Relaxed structures: InS

In InS, every In atom was replaced by Al or Ga. Each began in the structure of InS, and the atoms and the lattice relaxed within its symmetry.

InS (Pnnm), relaxed in PBEsol+D3(BJ) (SIESTA) (doubtful: it relaxed to a cell whose proportions differ from the given one's by over 8%):
{"group": "Pnnm", "cell": {"a": 4.048, "b": 10.875, "c": 3.94}, "sites": [["In", "4g", 0.0896, 0.1218, 0], ["S", "4g", 0.0172, 0.3531, 0]]}

AlS (Pnnm), relaxed in MS0 (VASP):
{"group": "Pnnm", "cell": {"a": 5.558, "b": 9.236, "c": 3.634}, "sites": [["Al", "4g", 0.0853, 0.1306, 0], ["S", "4g", 0.1733, 0.6727, 0]]}

GaS (Pnnm), relaxed in PBEsol (Quantum ESPRESSO) (doubtful):
{"group": "Pnnm", "cell": {"a": 4.556, "b": 9.599, "c": 3.641}, "sites": [["Ga", "4g", 0.1112, 0.1176, 0], ["S", "4g", 0.0745, 0.6565, 0]]}

GaS (Pnnm), relaxed in PBEsol+D3(BJ) (SIESTA) (doubtful: it relaxed to a cell whose proportions differ from the given one's by over 8%):
{"group": "Pnnm", "cell": {"a": 4.165, "b": 9.734, "c": 3.653}, "sites": [["Ga", "4g", 0.1158, 0.1165, 0], ["S", "4g", 0.0279, 0.6507, 0]]}
